Relaxed structures: Ta2C

In Ta2C, one Ta atom in 18 was replaced by Sc, Zr or Sn. All runs used one cell of 27 atoms, in which the atoms and the lattice relaxed.

Sc substituting for Ta in Ta2C (P-3m1), 1 in 18, relaxed in r2SCAN:
{"group": "R3m", "cell": {"a": 9.349, "c": 14.875}, "sites": [["C", "9b", 0.1062, 0.5531, 0.5543], ["C", "9b", 0.1108, 0.5554, 0.8896], ["C", "9b", 0.1109, 0.2219, 0.5551], ["Sc", "3a", 0, 0, 0.9761], ["Ta", "3a", 0, 0, 0.3073], ["Ta", "3a", 0, 0, 0.639], ["Ta", "9b", 0.2207, 0.1103, 0.8048], ["Ta", "9b", 0.2214, 0.4428, 0.1369], ["Ta", "9b", 0.2222, 0.4443, 0.8051], ["Ta", "18c", 0.0008, 0.3336, 0.64]]}

Sc substituting for Ta in Ta2C (P-3m1), 1 in 18, relaxed in PBEsol:
{"group": "R3m", "cell": {"a": 9.298, "c": 14.805}, "sites": [["C", "9b", 0.1067, 0.5534, 0.5545], ["C", "9b", 0.1108, 0.5554, 0.8896], ["C", "9b", 0.111, 0.2219, 0.555], ["Sc", "3a", 0, 0, 0.9761], ["Ta", "3a", 0, 0, 0.3073], ["Ta", "3a", 0, 0, 0.6386], ["Ta", "9b", 0.2206, 0.1103, 0.8049], ["Ta", "9b", 0.2215, 0.4429, 0.1371], ["Ta", "9b", 0.2222, 0.4444, 0.8053], ["Ta", "18c", 0.0006, 0.3334, 0.6398]]}

Sc substituting for Ta in Ta2C (P-3m1), 1 in 18, relaxed in r2SCAN+SOC:
{"group": "R3m", "cell": {"a": 9.345, "c": 14.864}, "sites": [["C", "9b", 0.1062, 0.5531, 0.5543], ["C", "9b", 0.1108, 0.5554, 0.8896], ["C", "9b", 0.1109, 0.2219, 0.5551], ["Sc", "3a", 0, 0, 0.9762], ["Ta", "3a", 0, 0, 0.3073], ["Ta", "3a", 0, 0, 0.639], ["Ta", "9b", 0.2208, 0.1104, 0.8049], ["Ta", "9b", 0.2215, 0.4429, 0.137], ["Ta", "9b", 0.2222, 0.4443, 0.8051], ["Ta", "18c", 0.0007, 0.3335, 0.6399]]}

Sc substituting for Ta in Ta2C (P-3m1), 1 in 18, relaxed in HSE06:
{"group": "R3m", "cell": {"a": 9.328, "c": 14.86}, "sites": [["C", "9b", 0.1063, 0.5531, 0.5544], ["C", "9b", 0.1109, 0.5554, 0.8896], ["C", "9b", 0.1109, 0.2218, 0.5551], ["Sc", "3a", 0, 0, 0.9758], ["Ta", "3a", 0, 0, 0.307], ["Ta", "3a", 0, 0, 0.6387], ["Ta", "9b", 0.2207, 0.1104, 0.805], ["Ta", "9b", 0.2214, 0.4427, 0.1372], ["Ta", "9b", 0.2222, 0.4444, 0.8053], ["Ta", "18c", 0.001, 0.3337, 0.6398]]}

Zr substituting for Ta in Ta2C (P-3m1), 1 in 18, relaxed in r2SCAN:
{"group": "R3m", "cell": {"a": 9.356, "c": 14.898}, "sites": [["C", "9b", 0.1069, 0.5534, 0.5544], ["C", "9b", 0.1108, 0.2217, 0.5551], ["C", "9b", 0.1111, 0.2222, 0.2227], ["Ta", "3a", 0, 0, 0.3071], ["Ta", "3a", 0, 0, 0.6395], ["Ta", "9b", 0.2217, 0.4434, 0.1369], ["Ta", "9b", 0.2217, 0.1109, 0.8044], ["Ta", "9b", 0.2217, 0.4435, 0.8055], ["Ta", "18c", 0.0012, 0.3338, 0.3067], ["Zr", "3a", 0, 0, 0.9767]]}

Zr substituting for Ta in Ta2C (P-3m1), 1 in 18, relaxed in PBEsol:
{"group": "R3m", "cell": {"a": 9.306, "c": 14.832}, "sites": [["C", "9b", 0.1073, 0.5536, 0.5546], ["C", "9b", 0.1109, 0.2217, 0.555], ["C", "9b", 0.1111, 0.2222, 0.2226], ["Ta", "3a", 0, 0, 0.3069], ["Ta", "3a", 0, 0, 0.6392], ["Ta", "9b", 0.2216, 0.1108, 0.8045], ["Ta", "9b", 0.2217, 0.4433, 0.8056], ["Ta", "9b", 0.2217, 0.4434, 0.137], ["Ta", "18c", 0.0012, 0.3338, 0.3065], ["Zr", "3a", 0, 0, 0.9767]]}

Zr substituting for Ta in Ta2C (P-3m1), 1 in 18, relaxed in r2SCAN+SOC:
{"group": "R3m", "cell": {"a": 9.354, "c": 14.886}, "sites": [["C", "9b", 0.107, 0.5535, 0.5544], ["C", "9b", 0.1108, 0.2217, 0.5551], ["C", "9b", 0.1111, 0.5556, 0.8893], ["Ta", "3a", 0, 0, 0.307], ["Ta", "3a", 0, 0, 0.6395], ["Ta", "9b", 0.2217, 0.4435, 0.1369], ["Ta", "9b", 0.2217, 0.4435, 0.8055], ["Ta", "9b", 0.2218, 0.1109, 0.8044], ["Ta", "18c", 0.0013, 0.3338, 0.3066], ["Zr", "3a", 0, 0, 0.9767]]}

Zr substituting for Ta in Ta2C (P-3m1), 1 in 18, relaxed in HSE06:
{"group": "R3m", "cell": {"a": 9.336, "c": 14.879}, "sites": [["C", "9b", 0.107, 0.5535, 0.5546], ["C", "9b", 0.1108, 0.2217, 0.5551], ["C", "9b", 0.1111, 0.2222, 0.2227], ["Ta", "3a", 0, 0, 0.3069], ["Ta", "3a", 0, 0, 0.6392], ["Ta", "9b", 0.2217, 0.4434, 0.1372], ["Ta", "9b", 0.2217, 0.1109, 0.8046], ["Ta", "9b", 0.2218, 0.4436, 0.8056], ["Ta", "18c", 0.001, 0.3338, 0.3064], ["Zr", "3a", 0, 0, 0.9762]]}

Sn substituting for Ta in Ta2C (P-3m1), 1 in 18, relaxed in r2SCAN:
{"group": "R3m", "cell": {"a": 9.339, "c": 14.919}, "sites": [["C", "9b", 0.1063, 0.5531, 0.5528], ["C", "9b", 0.1107, 0.5554, 0.2211], ["C", "9b", 0.1108, 0.2216, 0.2227], ["Sn", "3a", 0, 0, 0.9926], ["Ta", "3a", 0, 0, 0.3077], ["Ta", "3a", 0, 0, 0.6372], ["Ta", "9b", 0.22, 0.11, 0.804], ["Ta", "9b", 0.2216, 0.4431, 0.8061], ["Ta", "9b", 0.2217, 0.4435, 0.1371], ["Ta", "18c", 0.0016, 0.3346, 0.6385]]}

Sn substituting for Ta in Ta2C (P-3m1), 1 in 18, relaxed in PBEsol:
{"group": "R3m", "cell": {"a": 9.293, "c": 14.854}, "sites": [["C", "9b", 0.1066, 0.5533, 0.553], ["C", "9b", 0.1107, 0.5553, 0.221], ["C", "9b", 0.1108, 0.2216, 0.2227], ["Sn", "3a", 0, 0, 0.9927], ["Ta", "3a", 0, 0, 0.3076], ["Ta", "3a", 0, 0, 0.6369], ["Ta", "9b", 0.2198, 0.1099, 0.804], ["Ta", "9b", 0.2215, 0.443, 0.8064], ["Ta", "9b", 0.2217, 0.4435, 0.1372], ["Ta", "18c", 0.0015, 0.3345, 0.6383]]}

Sn substituting for Ta in Ta2C (P-3m1), 1 in 18, relaxed in r2SCAN+SOC:
{"group": "R3m", "cell": {"a": 9.335, "c": 14.903}, "sites": [["C", "9b", 0.1065, 0.5533, 0.5528], ["C", "9b", 0.1107, 0.5553, 0.2212], ["C", "9b", 0.1108, 0.2217, 0.2227], ["Sn", "3a", 0, 0, 0.9925], ["Ta", "3a", 0, 0, 0.3076], ["Ta", "3a", 0, 0, 0.6376], ["Ta", "9b", 0.2202, 0.1101, 0.8039], ["Ta", "9b", 0.2216, 0.4431, 0.806], ["Ta", "9b", 0.2218, 0.4436, 0.1371], ["Ta", "18c", 0.0013, 0.3345, 0.6385]]}

Sn substituting for Ta in Ta2C (P-3m1), 1 in 18, relaxed in HSE06:
{"group": "R3m", "cell": {"a": 9.318, "c": 14.901}, "sites": [["C", "9b", 0.1061, 0.553, 0.5529], ["C", "9b", 0.1108, 0.2215, 0.2226], ["C", "9b", 0.1108, 0.5554, 0.2212], ["Sn", "3a", 0, 0, 0.9921], ["Ta", "3a", 0, 0, 0.3074], ["Ta", "3a", 0, 0, 0.6369], ["Ta", "9b", 0.22, 0.11, 0.8045], ["Ta", "9b", 0.2218, 0.4435, 0.8062], ["Ta", "9b", 0.2218, 0.4435, 0.1375], ["Ta", "18c", 0.0017, 0.3347, 0.6381]]}
